Relaxed structures: Cd3ZnTe4

A uniaxial stress strained Cd3ZnTe4 along [100]. Positive strain is tensile. Indices refer to the conventional cell of the ordered crystal (Amm2). On the cubic axes of the simpler crystal in which Zn and Cd aren't told apart, [100] is of the type <110>. The atoms and the rest of the lattice relaxed, so that the only stress is the imposed one.

Cd3ZnTe4 (Amm2), relaxed in HSE06 (our DFT code):
{"group": "Amm2", "cell": {"a": 4.56, "b": 9.136, "c": 12.941}, "sites": [["Cd", "2b", 0.5, 0, 0.4988], ["Cd", "4d", 0, 0.2477, 0.25], ["Te", "2a", 0, 0, 0.1157], ["Te", "2a", 0, 0, 0.6253], ["Te", "4e", 0.5, 0.2403, 0.8799], ["Zn", "2b", 0.5, 0, 0.0003]]}

Cd3ZnTe4 (Amm2), relaxed in r2SCAN+rVV10+SOC (our DFT code):
{"group": "Amm2", "cell": {"a": 4.522, "b": 9.068, "c": 12.84}, "sites": [["Cd", "2b", 0.5, 0, 0.4984], ["Cd", "4d", 0, 0.2469, 0.25], ["Te", "2a", 0, 0, 0.1149], ["Te", "2a", 0, 0, 0.6255], ["Te", "4e", 0.5, 0.2393, 0.8804], ["Zn", "2b", 0.5, 0, 0.0004]]}

Cd3ZnTe4 (Amm2), relaxed in PBE0-1/3 (our DFT code):
{"group": "Amm2", "cell": {"a": 4.544, "b": 9.104, "c": 12.904}, "sites": [["Cd", "2b", 0.5, 0, 0.4988], ["Cd", "4d", 0, 0.2477, 0.25], ["Te", "2a", 0, 0, 0.1158], ["Te", "2a", 0, 0, 0.6253], ["Te", "4e", 0.5, 0.2404, 0.8799], ["Zn", "2b", 0.5, 0, 0.0003]]}

Cd3ZnTe4 (Amm2), relaxed in vdW-DF-C09 (SIESTA):
{"group": "Amm2", "cell": {"a": 4.493, "b": 9.024, "c": 12.79}, "sites": [["Cd", "2b", 0.5, 0, 0.4983], ["Cd", "4d", 0, 0.2459, 0.2499], ["Te", "2a", 0, 0, 0.1146], ["Te", "2a", 0, 0, 0.6261], ["Te", "4e", 0.5, 0.2396, 0.8804], ["Zn", "2b", 0.5, 0, 0.0006]]}

Cd3ZnTe4 (Amm2), -3% uniaxial strain along [100], relaxed in HSE06 (our DFT code):
{"group": "Amm2", "cell": {"a": 4.424, "b": 9.142, "c": 13.17}, "sites": [["Cd", "2b", 0.5, 0, 0.4967], ["Cd", "4d", 0, 0.248, 0.2485], ["Te", "2a", 0, 0, 0.1172], ["Te", "2a", 0, 0, 0.6266], ["Te", "4e", 0.5, 0.24, 0.8813], ["Zn", "2b", 0.5, 0, 0.9998]]}

Cd3ZnTe4 (Amm2), -3% uniaxial strain along [100], relaxed in PBEsol (our DFT code):
{"group": "Amm2", "cell": {"a": 4.373, "b": 9.039, "c": 13.017}, "sites": [["Cd", "2b", 0.5, 0, 0.4964], ["Cd", "4d", 0, 0.2475, 0.2484], ["Te", "2a", 0, 0, 0.1167], ["Te", "2a", 0, 0, 0.6267], ["Te", "4e", 0.5, 0.2393, 0.8817], ["Zn", "2b", 0.5, 0, 0.9999]]}

Cd3ZnTe4 (Amm2), -3% uniaxial strain along [100], relaxed in r2SCAN (our DFT code):
{"group": "Amm2", "cell": {"a": 4.414, "b": 9.126, "c": 13.152}, "sites": [["Cd", "2b", 0.5, 0, 0.4964], ["Cd", "4d", 0, 0.2477, 0.2485], ["Te", "2a", 0, 0, 0.1165], ["Te", "2a", 0, 0, 0.6267], ["Te", "4e", 0.5, 0.2391, 0.8818], ["Zn", "2b", 0.5, 0, 0.9998]]}

Cd3ZnTe4 (Amm2), -3% uniaxial strain along [100], relaxed in r2SCAN+rVV10+SOC (our DFT code):
{"group": "Amm2", "cell": {"a": 4.386, "b": 9.072, "c": 13.083}, "sites": [["Cd", "2b", 0.5, 0, 0.4961], ["Cd", "4d", 0, 0.2473, 0.2484], ["Te", "2a", 0, 0, 0.1166], ["Te", "2a", 0, 0, 0.6268], ["Te", "4e", 0.5, 0.2389, 0.8819], ["Zn", "2b", 0.5, 0, 0.9999]]}

Cd3ZnTe4 (Amm2), -3% uniaxial strain along [100], relaxed in PBE0-1/3 (our DFT code):
{"group": "Amm2", "cell": {"a": 4.408, "b": 9.111, "c": 13.133}, "sites": [["Cd", "2b", 0.5, 0, 0.4967], ["Cd", "4d", 0, 0.248, 0.2485], ["Te", "2a", 0, 0, 0.1173], ["Te", "2a", 0, 0, 0.6266], ["Te", "4e", 0.5, 0.24, 0.8813], ["Zn", "2b", 0.5, 0, 0.9998]]}

Cd3ZnTe4 (Amm2), -1.5% uniaxial strain along [100], relaxed in HSE06 (our DFT code):
{"group": "Amm2", "cell": {"a": 4.492, "b": 9.139, "c": 13.057}, "sites": [["Cd", "2b", 0.5, 0, 0.4978], ["Cd", "4d", 0, 0.2479, 0.2493], ["Te", "2a", 0, 0, 0.1164], ["Te", "2a", 0, 0, 0.6259], ["Te", "4e", 0.5, 0.2401, 0.8806], ["Zn", "2b", 0.5, 0, 0.0001]]}

Cd3ZnTe4 (Amm2), -1.5% uniaxial strain along [100], relaxed in PBEsol (our DFT code):
{"group": "Amm2", "cell": {"a": 4.44, "b": 9.034, "c": 12.901}, "sites": [["Cd", "2b", 0.5, 0, 0.4974], ["Cd", "4d", 0, 0.2473, 0.2492], ["Te", "2a", 0, 0, 0.1159], ["Te", "2a", 0, 0, 0.6261], ["Te", "4e", 0.5, 0.2395, 0.8809], ["Zn", "2b", 0.5, 0, 0.0002]]}

Cd3ZnTe4 (Amm2), -1.5% uniaxial strain along [100], relaxed in r2SCAN (our DFT code):
{"group": "Amm2", "cell": {"a": 4.482, "b": 9.123, "c": 13.036}, "sites": [["Cd", "2b", 0.5, 0, 0.4975], ["Cd", "4d", 0, 0.2475, 0.2492], ["Te", "2a", 0, 0, 0.1158], ["Te", "2a", 0, 0, 0.626], ["Te", "4e", 0.5, 0.2393, 0.8811], ["Zn", "2b", 0.5, 0, 0.0001]]}

Cd3ZnTe4 (Amm2), -1.5% uniaxial strain along [100], relaxed in r2SCAN+rVV10+SOC (our DFT code):
{"group": "Amm2", "cell": {"a": 4.454, "b": 9.069, "c": 12.964}, "sites": [["Cd", "2b", 0.5, 0, 0.4973], ["Cd", "4d", 0, 0.2471, 0.2492], ["Te", "2a", 0, 0, 0.1157], ["Te", "2a", 0, 0, 0.6262], ["Te", "4e", 0.5, 0.2391, 0.8811], ["Zn", "2b", 0.5, 0, 0.0002]]}

Cd3ZnTe4 (Amm2), -1.5% uniaxial strain along [100], relaxed in PBE0-1/3 (our DFT code):
{"group": "Amm2", "cell": {"a": 4.476, "b": 9.107, "c": 13.02}, "sites": [["Cd", "2b", 0.5, 0, 0.4977], ["Cd", "4d", 0, 0.2479, 0.2493], ["Te", "2a", 0, 0, 0.1165], ["Te", "2a", 0, 0, 0.6259], ["Te", "4e", 0.5, 0.2402, 0.8806], ["Zn", "2b", 0.5, 0, 0.0001]]}

Cd3ZnTe4 (Amm2), +1.5% uniaxial strain along [100], relaxed in HSE06 (our DFT code):
{"group": "Amm2", "cell": {"a": 4.629, "b": 9.135, "c": 12.821}, "sites": [["Cd", "2b", 0.5, 0, 0.4999], ["Cd", "4d", 0, 0.2475, 0.2507], ["Te", "2a", 0, 0, 0.115], ["Te", "2a", 0, 0, 0.6246], ["Te", "4e", 0.5, 0.2405, 0.8793], ["Zn", "2b", 0.5, 0, 0.0004]]}

Cd3ZnTe4 (Amm2), +1.5% uniaxial strain along [100], relaxed in PBEsol (our DFT code):
{"group": "Amm2", "cell": {"a": 4.576, "b": 9.03, "c": 12.658}, "sites": [["Cd", "2b", 0.5, 0, 0.4996], ["Cd", "4d", 0, 0.247, 0.2508], ["Te", "2a", 0, 0, 0.1144], ["Te", "2a", 0, 0, 0.6247], ["Te", "4e", 0.5, 0.2398, 0.8795], ["Zn", "2b", 0.5, 0, 0.0007]]}

Cd3ZnTe4 (Amm2), +1.5% uniaxial strain along [100], relaxed in r2SCAN (our DFT code):
{"group": "Amm2", "cell": {"a": 4.619, "b": 9.121, "c": 12.792}, "sites": [["Cd", "2b", 0.5, 0, 0.4997], ["Cd", "4d", 0, 0.2471, 0.2507], ["Te", "2a", 0, 0, 0.1143], ["Te", "2a", 0, 0, 0.6248], ["Te", "4e", 0.5, 0.2397, 0.8797], ["Zn", "2b", 0.5, 0, 0.0004]]}

Cd3ZnTe4 (Amm2), +1.5% uniaxial strain along [100], relaxed in r2SCAN+rVV10+SOC (our DFT code):
{"group": "Amm2", "cell": {"a": 4.589, "b": 9.069, "c": 12.711}, "sites": [["Cd", "2b", 0.5, 0, 0.4996], ["Cd", "4d", 0, 0.2467, 0.2507], ["Te", "2a", 0, 0, 0.1141], ["Te", "2a", 0, 0, 0.6249], ["Te", "4e", 0.5, 0.2396, 0.8797], ["Zn", "2b", 0.5, 0, 0.0006]]}

Cd3ZnTe4 (Amm2), +1.5% uniaxial strain along [100], relaxed in PBE0-1/3 (our DFT code):
{"group": "Amm2", "cell": {"a": 4.612, "b": 9.103, "c": 12.784}, "sites": [["Cd", "2b", 0.5, 0, 0.4999], ["Cd", "4d", 0, 0.2475, 0.2508], ["Te", "2a", 0, 0, 0.1151], ["Te", "2a", 0, 0, 0.6246], ["Te", "4e", 0.5, 0.2405, 0.8792], ["Zn", "2b", 0.5, 0, 0.0005]]}

Cd3ZnTe4 (Amm2), +3% uniaxial strain along [100], relaxed in HSE06 (our DFT code):
{"group": "Amm2", "cell": {"a": 4.697, "b": 9.135, "c": 12.699}, "sites": [["Cd", "2b", 0.5, 0, 0.5009], ["Cd", "4d", 0, 0.2474, 0.2515], ["Te", "2a", 0, 0, 0.1144], ["Te", "2a", 0, 0, 0.624], ["Te", "4e", 0.5, 0.2406, 0.8786], ["Zn", "2b", 0.5, 0, 0.0005]]}

Cd3ZnTe4 (Amm2), +3% uniaxial strain along [100], relaxed in PBEsol (our DFT code):
{"group": "Amm2", "cell": {"a": 4.643, "b": 9.03, "c": 12.531}, "sites": [["Cd", "2b", 0.5, 0, 0.5007], ["Cd", "4d", 0, 0.2468, 0.2515], ["Te", "2a", 0, 0, 0.1136], ["Te", "2a", 0, 0, 0.6241], ["Te", "4e", 0.5, 0.24, 0.8788], ["Zn", "2b", 0.5, 0, 0.0009]]}

Cd3ZnTe4 (Amm2), +3% uniaxial strain along [100], relaxed in r2SCAN (our DFT code):
{"group": "Amm2", "cell": {"a": 4.687, "b": 9.122, "c": 12.664}, "sites": [["Cd", "2b", 0.5, 0, 0.5008], ["Cd", "4d", 0, 0.2469, 0.2515], ["Te", "2a", 0, 0, 0.1136], ["Te", "2a", 0, 0, 0.6242], ["Te", "4e", 0.5, 0.2399, 0.879], ["Zn", "2b", 0.5, 0, 0.0004]]}

Cd3ZnTe4 (Amm2), +3% uniaxial strain along [100], relaxed in r2SCAN+rVV10+SOC (our DFT code):
{"group": "Amm2", "cell": {"a": 4.657, "b": 9.071, "c": 12.576}, "sites": [["Cd", "2b", 0.5, 0, 0.5007], ["Cd", "4d", 0, 0.2465, 0.2515], ["Te", "2a", 0, 0, 0.1133], ["Te", "2a", 0, 0, 0.6243], ["Te", "4e", 0.5, 0.2398, 0.879], ["Zn", "2b", 0.5, 0, 0.0007]]}

Cd3ZnTe4 (Amm2), +3% uniaxial strain along [100], relaxed in PBE0-1/3 (our DFT code):
{"group": "Amm2", "cell": {"a": 4.681, "b": 9.103, "c": 12.66}, "sites": [["Cd", "2b", 0.5, 0, 0.5009], ["Cd", "4d", 0, 0.2474, 0.2515], ["Te", "2a", 0, 0, 0.1144], ["Te", "2a", 0, 0, 0.624], ["Te", "4e", 0.5, 0.2407, 0.8785], ["Zn", "2b", 0.5, 0, 0.0006]]}

Cd3ZnTe4 (Amm2), +3% uniaxial strain along [100], relaxed in vdW-DF-C09 (SIESTA):
{"group": "Amm2", "cell": {"a": 4.628, "b": 9.029, "c": 12.489}, "sites": [["Cd", "2b", 0.5, 0, 0.5006], ["Cd", "4d", 0, 0.2454, 0.2515], ["Te", "2a", 0, 0, 0.1128], ["Te", "2a", 0, 0, 0.6248], ["Te", "4e", 0.5, 0.24, 0.8788], ["Zn", "2b", 0.5, 0, 0.0012]]}

Cd3ZnTe4 (Amm2), +3% uniaxial strain along [100], other dimensions held, relaxed in HSE06 (our DFT code):
{"group": "Amm2", "cell": {"a": 4.697, "b": 9.136, "c": 12.941}, "sites": [["Cd", "2b", 0.5, 0, 0.501], ["Cd", "4d", 0, 0.2476, 0.2513], ["Te", "2a", 0, 0, 0.1146], ["Te", "2a", 0, 0, 0.6242], ["Te", "4e", 0.5, 0.2409, 0.8786], ["Zn", "2b", 0.5, 0, 0.0002]]}

Cd3ZnTe4 (Amm2), +3% uniaxial strain along [100], other dimensions held, relaxed in PBEsol (our DFT code):
{"group": "Amm2", "cell": {"a": 4.643, "b": 9.032, "c": 12.781}, "sites": [["Cd", "2b", 0.5, 0, 0.5008], ["Cd", "4d", 0, 0.2471, 0.2514], ["Te", "2a", 0, 0, 0.1139], ["Te", "2a", 0, 0, 0.6242], ["Te", "4e", 0.5, 0.2403, 0.8788], ["Zn", "2b", 0.5, 0, 0.0006]]}

Cd3ZnTe4 (Amm2), +3% uniaxial strain along [100], other dimensions held, relaxed in r2SCAN (our DFT code):
{"group": "Amm2", "cell": {"a": 4.687, "b": 9.121, "c": 12.916}, "sites": [["Cd", "2b", 0.5, 0, 0.501], ["Cd", "4d", 0, 0.2471, 0.2514], ["Te", "2a", 0, 0, 0.1137], ["Te", "2a", 0, 0, 0.6244], ["Te", "4e", 0.5, 0.2402, 0.879], ["Zn", "2b", 0.5, 0, 0.0001]]}

Cd3ZnTe4 (Amm2), +3% uniaxial strain along [100], other dimensions held, relaxed in r2SCAN+rVV10+SOC (our DFT code):
{"group": "Amm2", "cell": {"a": 4.657, "b": 9.068, "c": 12.839}, "sites": [["Cd", "2b", 0.5, 0, 0.501], ["Cd", "4d", 0, 0.2467, 0.2514], ["Te", "2a", 0, 0, 0.1134], ["Te", "2a", 0, 0, 0.6245], ["Te", "4e", 0.5, 0.2401, 0.879], ["Zn", "2b", 0.5, 0, 0.0003]]}

Cd3ZnTe4 (Amm2), +3% uniaxial strain along [100], other dimensions held, relaxed in PBE0-1/3 (our DFT code):
{"group": "Amm2", "cell": {"a": 4.681, "b": 9.105, "c": 12.903}, "sites": [["Cd", "2b", 0.5, 0, 0.501], ["Cd", "4d", 0, 0.2476, 0.2514], ["Te", "2a", 0, 0, 0.1146], ["Te", "2a", 0, 0, 0.6242], ["Te", "4e", 0.5, 0.241, 0.8786], ["Zn", "2b", 0.5, 0, 0.0003]]}
